Relaxed structures: CoSi

The amount of Be in CoSi was varied, by putting it in place of one Si atom in cells of 32, 16 and 8 atoms. In each cell the atoms and the lattice relaxed.

CoSi (P213), relaxed in rSCAN (VASP):
{"group": "P2_13", "cell": {"a": 4.386}, "sites": [["Co", "4a", 0.1048, 0.1048, 0.1048], ["Si", "4a", 0.0934, 0.5934, 0.9066]]}

Be substituting for Si in CoSi (P213), 6.25% Be, spin-polarized, relaxed in r2SCAN (our DFT code):
{"group": "R3", "cell": {"a": 12.363, "c": 7.603}, "sites": [["Be", "3a", 0, 0, 0.5904], ["Co", "3a", 0, 0, 0.8902], ["Co", "9b", 0.0004, 0.4996, 0.8958], ["Co", "9b", 0.0475, 0.7011, 0.7014], ["Co", "9b", 0.0494, 0.2048, 0.7071], ["Co", "9b", 0.1323, 0.0142, 0.3669], ["Co", "9b", 0.1559, 0.4528, 0.698], ["Si", "9b", 0.0213, 0.8852, 0.1379], ["Si", "9b", 0.0228, 0.3871, 0.135], ["Si", "9b", 0.0301, 0.8159, 0.4726], ["Si", "9b", 0.166, 0.8312, 0.928], ["Si", "9b", 0.1886, 0.7179, 0.4638]]}

Be substituting for Si in CoSi (P213), 6.25% Be, spin-polarized, relaxed in PBEsol (our DFT code) (doubtful):
{"group": "R3", "cell": {"a": 12.37, "c": 7.583}, "sites": [["Be", "3a", 0, 0, 0.5916], ["Co", "3a", 0, 0, 0.8942], ["Co", "9b", 0.0006, 0.4998, 0.8949], ["Co", "9b", 0.0463, 0.7005, 0.7021], ["Co", "9b", 0.0484, 0.2036, 0.7041], ["Co", "9b", 0.1322, 0.0139, 0.3673], ["Co", "9b", 0.1544, 0.4523, 0.7003], ["Si", "9b", 0.0213, 0.886, 0.1363], ["Si", "9b", 0.0221, 0.3865, 0.1357], ["Si", "9b", 0.0302, 0.8159, 0.473], ["Si", "9b", 0.1664, 0.8322, 0.9264], ["Si", "9b", 0.1902, 0.7176, 0.4646]]}

Be substituting for Si in CoSi (P213), 6.25% Be, spin-polarized, relaxed in SOGGA (VASP) (doubtful):
{"group": "R3", "cell": {"a": 12.338, "c": 7.561}, "sites": [["Be", "3a", 0, 0, 0.592], ["Co", "3a", 0, 0, 0.8945], ["Co", "9b", 0.0007, 0.5, 0.8955], ["Co", "9b", 0.0467, 0.7003, 0.7017], ["Co", "9b", 0.0485, 0.2032, 0.7039], ["Co", "9b", 0.1323, 0.0142, 0.3673], ["Co", "9b", 0.1539, 0.4521, 0.7002], ["Si", "9b", 0.0211, 0.8859, 0.1361], ["Si", "9b", 0.0219, 0.3863, 0.1356], ["Si", "9b", 0.0304, 0.8159, 0.4728], ["Si", "9b", 0.1665, 0.8323, 0.9267], ["Si", "9b", 0.1897, 0.7175, 0.4648]]}

Be substituting for Si in CoSi (P213), 12.5% Be, spin-polarized, relaxed in r2SCAN (our DFT code) (doubtful):
{"group": "R3", "cell": {"a": 6.171, "c": 15.178}, "sites": [["Be", "3a", 0, 0, 0.2049], ["Co", "3a", 0, 0, 0.0545], ["Co", "3a", 0, 0, 0.552], ["Co", "9b", 0.0212, 0.2627, 0.3171], ["Co", "9b", 0.0235, 0.2591, 0.8141], ["Si", "3a", 0, 0, 0.7017], ["Si", "9b", 0.096, 0.7033, 0.5972], ["Si", "9b", 0.1038, 0.7133, 0.1005]]}

Be substituting for Si in CoSi (P213), 12.5% Be, spin-polarized, relaxed in PBEsol (our DFT code):
{"group": "R3", "cell": {"a": 6.169, "c": 15.127}, "sites": [["Be", "3a", 0, 0, 0.2046], ["Co", "3a", 0, 0, 0.0533], ["Co", "3a", 0, 0, 0.5526], ["Co", "9b", 0.0206, 0.2594, 0.8152], ["Co", "9b", 0.0262, 0.2661, 0.3162], ["Si", "3a", 0, 0, 0.703], ["Si", "9b", 0.0958, 0.7016, 0.5975], ["Si", "9b", 0.1033, 0.715, 0.0999]]}

Be substituting for Si in CoSi (P213), 12.5% Be, spin-polarized, relaxed in SOGGA (VASP):
{"group": "R3", "cell": {"a": 6.155, "c": 15.082}, "sites": [["Be", "3a", 0, 0, 0.2044], ["Co", "3a", 0, 0, 0.053], ["Co", "3a", 0, 0, 0.5523], ["Co", "9b", 0.0218, 0.2601, 0.8153], ["Co", "9b", 0.027, 0.2665, 0.3163], ["Si", "3a", 0, 0, 0.7029], ["Si", "9b", 0.096, 0.7015, 0.5976], ["Si", "9b", 0.1031, 0.7142, 0.0999]]}

Be substituting for Si in CoSi (P213), 25% Be, spin-polarized, relaxed in r2SCAN (our DFT code):
{"group": "R3", "cell": {"a": 6.143, "c": 7.544}, "sites": [["Be", "3a", 0, 0, 0.4077], ["Co", "3a", 0, 0, 0.1088], ["Co", "9b", 0.0932, 0.6873, 0.2973], ["Si", "9b", 0.0409, 0.2782, 0.8639]]}

Be substituting for Si in CoSi (P213), 25% Be, spin-polarized, relaxed in PBEsol (our DFT code):
{"group": "R3", "cell": {"a": 6.129, "c": 7.535}, "sites": [["Be", "3a", 0, 0, 0.4084], ["Co", "3a", 0, 0, 0.108], ["Co", "9b", 0.094, 0.6885, 0.2975], ["Si", "9b", 0.0411, 0.278, 0.8637]]}

Be substituting for Si in CoSi (P213), 25% Be, spin-polarized, relaxed in SOGGA (VASP):
{"group": "R3", "cell": {"a": 6.115, "c": 7.512}, "sites": [["Be", "3a", 0, 0, 0.4079], ["Co", "3a", 0, 0, 0.1074], ["Co", "9b", 0.0946, 0.6895, 0.2977], ["Si", "9b", 0.0408, 0.2774, 0.8639]]}

Be substituting for Si in CoSi (P213), 25% Be, spin-polarized, relaxed in WC (GPAW):
{"group": "R3", "cell": {"a": 6.157, "c": 7.569}, "sites": [["Be", "3a", 0, 0, 0.4086], ["Co", "3a", 0, 0, 0.108], ["Co", "9b", 0.0937, 0.6883, 0.2975], ["Si", "9b", 0.0412, 0.2784, 0.8636]]}

Be substituting for Si in CoSi (P213), 25% Be, spin-polarized, relaxed in rSCAN (VASP):
{"group": "R3", "cell": {"a": 6.142, "c": 7.546}, "sites": [["Be", "3a", 0, 0, 0.4082], ["Co", "3a", 0, 0, 0.1091], ["Co", "9b", 0.093, 0.6871, 0.2972], ["Si", "9b", 0.041, 0.2787, 0.8637]]}
